Computed properties of Ca2Zn2GeSn (P-6m2)

This crystal was derived from Sr2Zn2GeSn (P-6m2) by replacing Sr by Ca.

Method
Structure relaxed by PBEsol in a DFT program. Relaxed separately: the hybrid HSE06, the machine-learned potential PET-OMat-S and r2SCAN.

Computing times, on virtual CPUs of a shared AMD EPYC server
Method | k-points | One run
PBEsol | 10×10×4 | 34 s on 1 CPU
r2SCAN | 10×10×4 | 37 s on 1 CPU
HSE06 | 8×8×3 | 37 s on 4 CPUs
PET-OMat-S | n/a | under 1 s on 1 CPU
One run is the wall time to compute the 6-atom cell from scratch, at fixed geometry with those k-points, plus any analysis of its bands, orbitals and charges, which differs between methods.

A machine-learned potential finds that this structure, once disturbed, distorts and gains at least 20 meV per atom. HSE06 tends to make a metal's bands too wide and its moments too large, so a GGA is often nearer to measurement. The density of states is a broadened average over interpolated bands, and can be 20% or more from the value at the Fermi level itself.

Structure
data_Ca2Zn2GeSn
_symmetry_space_group_name_H-M 'P-6m2'
_symmetry_Int_Tables_number 187
_cell_length_a 4.429
_cell_length_b 4.429
_cell_length_c 7.866
_cell_angle_alpha 90
_cell_angle_beta 90
_cell_angle_gamma 120
loop_
_atom_site_label
_atom_site_fract_x
_atom_site_fract_y
_atom_site_fract_z
Zn1 0.3333 0.6667 0
Zn2 0.6667 0.3333 0.5
Ge1 0.6667 0.3333 0
Ca1 0 0 0.2418
Sn1 0.3333 0.6667 0.5

Properties
Property | PBEsol | HSE06 | PET-OMat-S | r2SCAN
Formation energy (eV/atom) | −0.514 | −0.519 | −0.491 | −0.569
Volume per atom (Å³) | 22.27 | 23.82 | 23.36 | 23.41
Bulk modulus (GPa) | 47 | 48 | 45 | 51
Density of states at E_F (states/eV per atom) | 0.19 | 0.14 | n/a | 0.19
Shear modulus (GPa) | 35 | 38 | 35 | 38
Debye temperature from elasticity (K) | 307 | 324 | 313 | 324
Highest phonon at Γ (cm⁻¹) | 229 | 231 | 219 | 234

It has no band gap in PBEsol. It has none in HSE06 either.

Stability
At 0 K, PBEsol finds it unstable, with imaginary vibration at the zone centre (down to 66i cm⁻¹), though HSE06 finds no imaginary vibration at the zone centre.